Relaxed structures: InSe

A uniaxial stress strained InSe along [11-20]. Positive strain is tensile. The atoms and the rest of the lattice relaxed, so that the only stress is the imposed one.

InSe (P-6m2), relaxed in HSE06+D3 (VASP):
{"group": "P-6m2", "cell": {"a": 4.029, "c": 17.119}, "sites": [["In", "2g", 0, 0, 0.0815], ["In", "2h", "1/3", "2/3", 0.4185], ["Se", "2g", 0, 0, 0.3457], ["Se", "2i", "2/3", "1/3", 0.1544]]}

InSe (P-6m2), relaxed in rev-vdW-DF2 (VASP):
{"group": "P-6m2", "cell": {"a": 4.057, "c": 16.765}, "sites": [["In", "2g", 0, 0, 0.0837], ["In", "2h", "1/3", "2/3", 0.4163], ["Se", "2g", 0, 0, 0.3395], ["Se", "2i", "2/3", "1/3", 0.1606]]}

InSe (P-6m2), +1.2% uniaxial strain along [11-20], relaxed in HSE06+D3 (VASP):
{"group": "Amm2", "cell": {"a": 17.058, "b": 4.077, "c": 6.954}, "sites": [["In", "4c", 0.0818, 0, 0.9971], ["In", "4c", 0.4182, 0, 0.3381], ["Se", "4c", 0.1544, 0, 0.6619], ["Se", "4c", 0.3457, 0, 0.0029]]}

InSe (P-6m2), +1.2% uniaxial strain along [11-20], relaxed in rev-vdW-DF2 (VASP):
{"group": "Amm2", "cell": {"a": 16.714, "b": 4.106, "c": 7.004}, "sites": [["In", "4c", 0.084, 0, 0.9993], ["In", "4c", 0.416, 0, 0.336], ["Se", "4c", 0.1605, 0, 0.664], ["Se", "4c", 0.3396, 0, 0.0007]]}

InSe (P-6m2), +1.2% uniaxial strain along [11-20], relaxed in r2SCAN+D3(BJ) (VASP):
{"group": "Amm2", "cell": {"a": 16.821, "b": 4.072, "c": 6.944}, "sites": [["In", "4c", 0.0829, 0, 0.998], ["In", "4c", 0.4171, 0, 0.3372], ["Se", "4c", 0.1574, 0, 0.6628], ["Se", "4c", 0.3426, 0, 0.002]]}

InSe (P-6m2), +2.4% uniaxial strain along [11-20], relaxed in HSE06+D3 (VASP):
{"group": "Amm2", "cell": {"a": 16.997, "b": 4.126, "c": 6.931}, "sites": [["In", "4c", 0.0821, 0, 0.9955], ["In", "4c", 0.4179, 0, 0.3416], ["Se", "4c", 0.1544, 0, 0.6584], ["Se", "4c", 0.3457, 0, 0.0045]]}

InSe (P-6m2), +2.4% uniaxial strain along [11-20], relaxed in rev-vdW-DF2 (VASP):
{"group": "Amm2", "cell": {"a": 16.589, "b": 4.155, "c": 6.995}, "sites": [["In", "4c", 0.0847, 0, 0.9966], ["In", "4c", 0.4153, 0, 0.3402], ["Se", "4c", 0.1609, 0, 0.6598], ["Se", "4c", 0.3392, 0, 0.0034]]}

InSe (P-6m2), +2.4% uniaxial strain along [11-20], relaxed in r2SCAN+D3(BJ) (VASP):
{"group": "Amm2", "cell": {"a": 16.761, "b": 4.12, "c": 6.919}, "sites": [["In", "4c", 0.0832, 0, 0.9966], ["In", "4c", 0.4168, 0, 0.3405], ["Se", "4c", 0.1575, 0, 0.6595], ["Se", "4c", 0.3426, 0, 0.0034]]}

InSe (P-6m2), +3.6% uniaxial strain along [11-20], relaxed in HSE06+D3 (VASP):
{"group": "Amm2", "cell": {"a": 16.947, "b": 4.174, "c": 6.906}, "sites": [["In", "4c", 0.0824, 0, 0.9929], ["In", "4c", 0.4176, 0, 0.346], ["Se", "4c", 0.1543, 0, 0.654], ["Se", "4c", 0.3458, 0, 0.0071]]}

InSe (P-6m2), +3.6% uniaxial strain along [11-20], relaxed in rev-vdW-DF2 (VASP):
{"group": "Amm2", "cell": {"a": 16.528, "b": 4.204, "c": 6.967}, "sites": [["In", "4c", 0.085, 0, 0.9931], ["In", "4c", 0.415, 0, 0.3458], ["Se", "4c", 0.1609, 0, 0.6542], ["Se", "4c", 0.3391, 0, 0.0069]]}

InSe (P-6m2), +3.6% uniaxial strain along [11-20], relaxed in r2SCAN+D3(BJ) (VASP):
{"group": "Amm2", "cell": {"a": 16.698, "b": 4.168, "c": 6.891}, "sites": [["In", "4c", 0.0835, 0, 0.9935], ["In", "4c", 0.4165, 0, 0.3456], ["Se", "4c", 0.1575, 0, 0.6543], ["Se", "4c", 0.3426, 0, 0.0065]]}

InSe (P-6m2), +3.6% uniaxial strain along [11-20], other dimensions held, relaxed in HSE06+D3 (VASP):
{"group": "Amm2", "cell": {"a": 17.115, "b": 4.174, "c": 6.978}, "sites": [["In", "4c", 0.0817, 0, 0.9879], ["In", "4c", 0.4183, 0, 0.3496], ["Se", "4c", 0.1524, 0, 0.6504], ["Se", "4c", 0.3476, 0, 0.0121]]}

InSe (P-6m2), +3.6% uniaxial strain along [11-20], other dimensions held, relaxed in rev-vdW-DF2 (VASP):
{"group": "Amm2", "cell": {"a": 16.764, "b": 4.204, "c": 7.028}, "sites": [["In", "4c", 0.0841, 0, 0.9927], ["In", "4c", 0.4159, 0, 0.3449], ["Se", "4c", 0.1587, 0, 0.6551], ["Se", "4c", 0.3413, 0, 0.0072]]}

InSe (P-6m2), +3.6% uniaxial strain along [11-20], other dimensions held, relaxed in r2SCAN+D3(BJ) (VASP):
{"group": "Amm2", "cell": {"a": 16.876, "b": 4.168, "c": 6.968}, "sites": [["In", "4c", 0.0829, 0, 0.9923], ["In", "4c", 0.4171, 0, 0.3453], ["Se", "4c", 0.1556, 0, 0.6548], ["Se", "4c", 0.3444, 0, 0.0076]]}
